Relaxed structures: B2NP

In B2NP, one B atom in 14 (next to 1 N) was replaced by Si or Ge. All runs used one cell of 28 atoms, in which the atoms and the lattice relaxed.

Si substituting for B (next to 1 N) in B2NP (R3m), 1 in 14, relaxed in PBEsol (GPAW):
{"group": "R3", "cell": {"a": 7.741, "c": 14.653}, "sites": [["B", "3a", 0, 0, 0.7254], ["B", "9b", 0.0441, 0.8102, 0.8681], ["B", "9b", 0.0491, 0.8079, 0.3939], ["B", "9b", 0.1358, 0.4203, 0.7222], ["B", "9b", 0.1414, 0.432, 0.1995], ["N", "3a", 0, 0, 0.0803], ["N", "9b", 0.0485, 0.8115, 0.7602], ["N", "9b", 0.142, 0.4286, 0.0916], ["P", "3a", 0, 0, 0.5883], ["P", "9b", 0.0543, 0.7905, 0.2615], ["P", "9b", 0.1393, 0.4286, 0.5884], ["Si", "3a", 0, 0, 0.1998]]}

Ge substituting for B (next to 1 N) in B2NP (R3m), 1 in 14, relaxed in PBEsol (GPAW):
{"group": "R3", "cell": {"a": 7.765, "c": 14.717}, "sites": [["B", "3a", 0, 0, 0.8682], ["B", "9b", 0.0419, 0.8095, 0.0108], ["B", "9b", 0.0494, 0.8059, 0.5371], ["B", "9b", 0.1379, 0.4254, 0.8641], ["B", "9b", 0.141, 0.4326, 0.3418], ["Ge", "3a", 0, 0, 0.3471], ["N", "3a", 0, 0, 0.2197], ["N", "9b", 0.0475, 0.8104, 0.9035], ["N", "9b", 0.1426, 0.4265, 0.2344], ["P", "3a", 0, 0, 0.7306], ["P", "9b", 0.0567, 0.7829, 0.4058], ["P", "9b", 0.1378, 0.4293, 0.7306]]}
